Relaxed structures: CdSe

Films of CdSe with (110) faces were cut to different thicknesses. Each has the bulk's composition, and bare surfaces. The in-plane lattice was held at the bulk's, and all atoms relaxed.

The (110) surface of CdSe (F-43m), 4.4 Å film, relaxed in PBE (VASP):
4
Lattice="6.202 0 0 0 4.3855 0 0 0 15.1927" pbc="T T F"
Se 4.426 0 6.285
Cd 3.326 2.193 7.242
Cd 0.225 0 7.951
Se 1.325 2.193 8.908
